Relaxed structures: InGa3Al2As6

Films of InGa3Al2As6 with (100) faces were cut to different thicknesses. Each has the bulk's composition, and bare surfaces. Indices refer to the conventional cell of the ordered crystal (C2). The in-plane lattice was held at the bulk's, and all atoms relaxed.

InGa3Al2As6 (C2), relaxed in HSE06:
{"group": "C2", "cell": {"a": 12.839, "b": 5.749, "c": 8.142, "beta": 108.31}, "sites": [["Al", "4c", 0.167, 0.167, 0.33], ["As", "4c", 0.0009, 0.4039, 0.761], ["As", "4c", 0.1666, 0.9138, 0.0831], ["As", "4c", 0.1749, 0.9328, 0.588], ["Ga", "2a", 0, 0.6645, 0], ["Ga", "4c", 0.1685, 0.1661, 0.8386], ["In", "2b", 0, 0.6682, 0.5]]}

The (100) surface of InGa3Al2As6 (C2), 6.1 Å film, relaxed in HSE06:
12
Lattice="8.1441 0 0 0 5.7487 0 0 0 17.2506" pbc="T T F"
As 6.089 2.508 6.248
As 2.018 2.336 6.395
Ga 0.002 3.61 6.952
Al 4.033 3.608 6.961
Ga 2.012 1.192 8.626
In 6.084 1.235 8.626
As 0.055 5.407 8.638
As 3.969 5.407 8.613
Ga 4.023 3.61 10.299
Al 8.135 3.608 10.29
As 2.006 2.336 10.856
As 6.079 2.508 11.004

The (100) surface of InGa3Al2As6 (C2), 6.1 Å film, relaxed in PBEsol:
12
Lattice="8.1171 0 0 0 5.729 0 0 0 17.2506" pbc="T T F"
As 6.078 2.492 6.236
As 2.003 2.311 6.396
Ga 0 3.593 6.977
Al 4.023 3.581 6.985
Ga 2.006 1.217 8.626
In 6.064 1.263 8.626
As 0.059 5.402 8.637
As 3.952 5.402 8.614
Ga 4.011 3.593 10.274
Al 8.105 3.581 10.266
As 2.008 2.311 10.856
As 6.05 2.492 11.015

The (100) surface of InGa3Al2As6 (C2), 6.1 Å film, relaxed in r2SCAN:
12
Lattice="8.1287 0 0 0 5.7417 0 0 0 17.2506" pbc="T T F"
As 6.082 2.511 6.246
As 2.01 2.33 6.401
Ga 0.003 3.605 6.954
Al 4.024 3.605 6.955
Ga 2.008 1.188 8.626
In 6.073 1.237 8.626
As 0.058 5.397 8.639
As 3.959 5.397 8.612
Ga 4.014 3.605 10.298
Al 8.121 3.605 10.296
As 2.006 2.33 10.85
As 6.064 2.511 11.005

The (100) surface of InGa3Al2As6 (C2), 12.1 Å film, relaxed in HSE06:
24
Lattice="8.1441 0 0 0 5.7487 0 0 0 23.3256" pbc="T T F"
As 6.082 2.487 6.204
As 2.014 2.261 6.386
Ga 0.006 3.511 7.009
Al 4.02 3.503 7.031
In 6.081 1.082 8.459
Ga 2.007 1.055 8.553
As 3.961 5.309 8.648
As 0.053 5.303 8.651
As 2.001 2.469 10.623
As 6.073 2.548 10.677
Ga 4.016 3.916 10.703
Al 8.128 3.925 10.705
Ga 2.02 1.042 12.623
Al 6.053 1.05 12.621
As 8.108 5.422 12.649
As 4.035 5.343 12.703
As 2.076 2.435 14.678
As 5.983 2.428 14.675
Ga 4.029 3.929 14.773
In 8.1 3.956 14.867
Al 2.017 0.629 16.295
Ga 6.031 0.636 16.317
As 4.022 5.135 16.94
As 8.099 5.361 17.122

The (100) surface of InGa3Al2As6 (C2), 12.1 Å film, relaxed in PBEsol:
24
Lattice="8.1171 0 0 0 5.729 0 0 0 23.3256" pbc="T T F"
As 6.07 2.471 6.204
As 2.004 2.235 6.395
Ga 0.008 3.487 7.036
Al 4.009 3.475 7.061
In 6.064 1.089 8.464
Ga 2.002 1.059 8.565
As 0.058 5.289 8.66
As 3.947 5.299 8.661
As 1.998 2.462 10.623
As 6.048 2.548 10.676
Ga 4 3.91 10.705
Al 8.102 3.915 10.711
Ga 2.017 1.046 12.621
Al 6.031 1.051 12.615
As 4.018 5.326 12.703
As 8.086 5.413 12.65
As 2.069 2.435 14.665
As 5.959 2.424 14.667
Ga 4.015 3.923 14.761
In 8.069 3.953 14.862
Al 2.007 0.611 16.265
Ga 6.009 0.623 16.29
As 4.013 5.099 16.931
As 8.064 5.335 17.122

The (100) surface of InGa3Al2As6 (C2), 12.1 Å film, relaxed in r2SCAN:
24
Lattice="8.1287 0 0 0 5.7417 0 0 0 23.3256" pbc="T T F"
As 6.075 2.488 6.209
As 2.008 2.253 6.401
Ga 0.008 3.505 7.013
Al 4.012 3.501 7.029
In 6.071 1.084 8.464
Ga 2.005 1.05 8.564
As 3.952 5.3 8.649
As 0.057 5.293 8.65
As 1.999 2.464 10.628
As 6.06 2.55 10.684
Ga 4.007 3.912 10.702
Al 8.114 3.921 10.705
Ga 2.019 1.041 12.624
Al 6.04 1.05 12.621
As 8.094 5.421 12.642
As 4.026 5.335 12.698
As 2.073 2.429 14.677
As 5.968 2.422 14.676
Ga 4.02 3.921 14.762
In 8.083 3.955 14.862
Al 2.013 0.63 16.297
Ga 6.017 0.634 16.314
As 4.017 5.123 16.925
As 8.079 5.359 17.117

The (100) surface of InGa3Al2As6 (C2), 18.2 Å film, relaxed in HSE06:
36
Lattice="8.1441 0 0 0 5.7487 0 0 0 29.4006" pbc="T T F"
As 6.077 2.45 6.202
As 2.015 2.228 6.381
Ga 0.004 3.478 6.988
Al 4.018 3.476 7.021
In 6.079 1.057 8.465
Ga 2.005 1.028 8.553
As 0.051 5.274 8.622
As 3.959 5.283 8.637
As 1.999 2.437 10.627
As 6.069 2.518 10.69
Ga 4.013 3.883 10.682
Al 8.125 3.895 10.67
Ga 2.03 1.019 12.643
Al 6.037 1.022 12.646
As 8.106 5.426 12.582
As 4.03 5.315 12.677
As 2.076 2.378 14.699
As 5.973 2.378 14.702
Ga 4.024 3.876 14.701
In 8.096 3.894 14.701
As 4.019 5.315 16.724
Al 2.012 1.022 16.756
Ga 6.019 1.019 16.758
As 8.087 5.426 16.819
As 1.98 2.518 18.711
Ga 4.036 3.883 18.72
Al 8.068 3.895 18.732
As 6.05 2.437 18.774
Ga 6.044 1.028 20.848
As 4.09 5.283 20.764
As 7.998 5.274 20.779
In 1.97 1.057 20.936
Al 4.031 3.476 22.38
Ga 8.045 3.478 22.413
As 6.033 2.228 23.02
As 1.972 2.45 23.199

The (100) surface of InGa3Al2As6 (C2), 18.2 Å film, relaxed in PBEsol:
36
Lattice="8.1171 0 0 0 5.729 0 0 0 29.4006" pbc="T T F"
As 6.064 2.431 6.213
As 2.006 2.199 6.401
Ga 0.006 3.452 7.024
Al 4.008 3.446 7.062
In 6.063 1.063 8.484
Ga 1.999 1.031 8.576
As 0.056 5.258 8.637
As 3.945 5.272 8.659
As 1.996 2.429 10.639
As 6.045 2.516 10.701
Ga 3.997 3.874 10.692
Al 8.1 3.885 10.683
As 8.085 5.417 12.59
Ga 2.029 1.021 12.65
Al 6.015 1.02 12.651
As 4.013 5.295 12.685
As 2.073 2.373 14.697
As 5.95 2.373 14.704
Ga 4.011 3.866 14.701
In 8.07 3.884 14.701
As 4.009 5.295 16.716
Al 2.007 1.02 16.75
Ga 5.993 1.021 16.751
As 8.054 5.417 16.811
As 1.977 2.516 18.7
Ga 4.025 3.874 18.709
Al 8.039 3.885 18.718
As 6.026 2.429 18.762
As 4.077 5.272 20.742
Ga 6.023 1.031 20.825
As 7.966 5.258 20.764
In 1.959 1.063 20.918
Al 4.014 3.447 22.339
Ga 8.016 3.452 22.377
As 6.016 2.199 23
As 1.958 2.431 23.188

The (100) surface of InGa3Al2As6 (C2), 18.2 Å film, relaxed in r2SCAN:
36
Lattice="8.1287 0 0 0 5.7417 0 0 0 29.4006" pbc="T T F"
As 6.07 2.452 6.212
As 2.01 2.22 6.4
Ga 0.007 3.472 6.997
Al 4.011 3.473 7.025
In 6.07 1.058 8.475
Ga 2.003 1.024 8.568
As 0.055 5.264 8.626
As 3.951 5.273 8.645
As 1.998 2.433 10.636
As 6.057 2.519 10.701
Ga 4.004 3.878 10.688
Al 8.112 3.892 10.675
Ga 2.03 1.018 12.647
Al 6.024 1.021 12.65
As 8.094 5.424 12.582
As 4.021 5.306 12.68
As 2.075 2.374 14.698
As 5.958 2.374 14.703
Ga 4.017 3.871 14.701
In 8.081 3.891 14.701
As 4.012 5.306 16.721
Al 2.009 1.021 16.751
Ga 6.004 1.018 16.754
As 8.069 5.424 16.819
As 1.977 2.519 18.7
Ga 4.03 3.878 18.713
Al 8.05 3.892 18.726
As 6.036 2.433 18.765
Ga 6.03 1.024 20.833
As 4.083 5.273 20.756
As 7.978 5.264 20.775
In 1.964 1.058 20.926
Al 4.023 3.473 22.376
Ga 8.027 3.472 22.404
As 6.023 2.22 23.001
As 1.963 2.452 23.19
